Relaxed structures: K2TeO3

In K2TeO3, a fraction x of the K atoms was replaced by Na. Every composition used one cell of 12 atoms with 4 of these sites, and the atoms and the lattice relaxed.

K2TeO3 (P-3), relaxed in r2SCAN (VASP):
{"group": "P-3", "cell": {"a": 6.292, "c": 7.032}, "sites": [["K", "1a", 0, 0, 0], ["K", "1b", 0, 0, 0.5], ["K", "2d", "1/3", "2/3", 0.6205], ["O", "6g", 0.1057, 0.7262, 0.2628], ["Te", "2d", "1/3", "2/3", 0.1405]]}

K2TeO3 (P-3), relaxed in PBEsol (GPAW):
{"group": "P-3", "cell": {"a": 6.266, "c": 6.971}, "sites": [["K", "1a", 0, 0, 0], ["K", "1b", 0, 0, 0.5], ["K", "2d", "1/3", "2/3", 0.6207], ["O", "6g", 0.101, 0.7221, 0.2612], ["Te", "2d", "1/3", "2/3", 0.1385]]}

K3NaTe2O6 (P-3), relaxed in r2SCAN (VASP):
{"group": "P-3", "cell": {"a": 6.116, "c": 6.775}, "sites": [["K", "1b", 0, 0, 0.5], ["K", "2d", "1/3", "2/3", 0.6117], ["Na", "1a", 0, 0, 0], ["O", "6g", 0.1072, 0.7395, 0.2419], ["Te", "2d", "1/3", "2/3", 0.1136]]}

KNaTeO3 (P3), unstable to distortion according to a learned potential, relaxed in r2SCAN (VASP):
{"group": "P3", "cell": {"a": 6.047, "c": 6.72}, "sites": [["K", "1a", 0, 0, 0.5212], ["K", "1c", "2/3", "1/3", 0.3767], ["Na", "1a", 0, 0, 0.0458], ["Na", "1b", "1/3", "2/3", 0.6116], ["O", "3d", 0.1139, 0.7509, 0.2474], ["O", "3d", 0.3924, 0.0598, 0.74], ["Te", "1b", "1/3", "2/3", 0.1148], ["Te", "1c", "2/3", "1/3", 0.8677]]}

KNa3Te2O6 (P-3), unstable to distortion according to a learned potential, relaxed in r2SCAN (VASP):
{"group": "P-3", "cell": {"a": 5.93, "c": 6.423}, "sites": [["K", "1b", 0, 0, 0.5], ["Na", "1a", 0, 0, 0], ["Na", "2d", "1/3", "2/3", 0.6091], ["O", "6g", 0.0652, 0.686, 0.2512], ["Te", "2d", "1/3", "2/3", 0.1135]]}

Na2TeO3 (P-3), relaxed in r2SCAN (VASP):
{"group": "P-3", "cell": {"a": 5.753, "c": 6.277}, "sites": [["Na", "1a", 0, 0, 0], ["Na", "1b", 0, 0, 0.5], ["Na", "2d", "1/3", "2/3", 0.6084], ["O", "6g", 0.0717, 0.7113, 0.2665], ["Te", "2d", "1/3", "2/3", 0.1266]]}
